Hexagonal Zr2TiAl3 from first principles

The starting structure is a calculated one from the Alexandria database (agm003439996).

How was it computed?
Our DFT code relaxed the cell in r2SCAN, with our DFT code's soft PAW datasets, plane waves to 500 eV, Gaussian smearing of 0.1 eV. That geometry also served for the hybrid HSE06 (our DFT code). A copy was also relaxed with PBEsol (our DFT code).

Computing times, on virtual CPUs of a shared Intel Xeon server
Method | k-points | One run
r2SCAN (our DFT code) | 7×7×4 | 46 s on 1 CPU
r2SCAN (VASP) | 7×7×4 | not given
PBEsol (our DFT code) | 7×7×4 | 31 s on 1 CPU
r2SCAN+SOC (our DFT code) | 7×7×4 | 3.1 min on 4 CPUs
HSE06 (our DFT code) | 7×7×4 | 2.4 min on 6 CPUs
HSE03 (our DFT code) | 7×7×4 | 2.3 min on 6 CPUs
PBEsol+DMFT (w2dynamics) | 8×8×4 | not given
One run is the wall time to compute the 12-atom cell from scratch, at fixed geometry with those k-points, plus any analysis of its bands, orbitals and charges, which differs between methods. DMFT's k-points and times are for primitive cells, which can have fewer atoms, and one run covers its bands and all the iterations of its loop.

HSE06 tends to make a metal's bands too wide and its moments too large, so a GGA is often nearer to measurement. The density of states is a broadened average over interpolated bands, and can be 20% or more from the value at the Fermi level itself.

Where are the atoms?
The crystal is hexagonal (P63/mmc). Its primitive cell in POSCAR format:
Zr2TiAl3
1.0
5.4136 0 0
-2.7068 4.6883 0
0 0 8.7007
Al Ti Zr
6 2 4
Direct
0.8288 0.6576 0.25
0.1712 0.3424 0.75
0.1712 0.8288 0.75
0.8288 0.1712 0.25
0.3424 0.1712 0.25
0.6576 0.8288 0.75
0 0 0
0 0 0.5
0.3333 0.6667 0.0523
0.6667 0.3333 0.9477
0.6667 0.3333 0.5523
0.3333 0.6667 0.4477

What does the calculation predict?
Property | r2SCAN | HSE06 | PBEsol
Formation energy (eV/atom) | −0.485 | n/a | −0.429
Volume per atom (Å³) | 18.40 | n/a | 18.02
Bulk modulus (GPa) | n/a | n/a | 115
Density of states within 0.4 eV of E_F (states/eV per atom) | 0.86 | 0.65 | 0.95
Shear modulus (GPa) | n/a | n/a | 65

It has no band gap in r2SCAN, and the states at the Fermi level are mainly Zr d and Ti d. It has none in HSE06 or HSE03 either. The force field EAM disagrees on the shear modulus, giving 27 GPa. Dynamical mean-field theory (PBEsol+DMFT in w2dynamics; U = 3.7 eV and J = 0.57 eV on Ti d) describes the paramagnet at 600 K. Such results depend on U and J. The paramagnet is a Fermi liquid. It has a mass enhancement of 1.1 and no large unscreened d moment.

What is known of its stability?
At 0 K, PBEsol finds no imaginary vibration at the zone centre.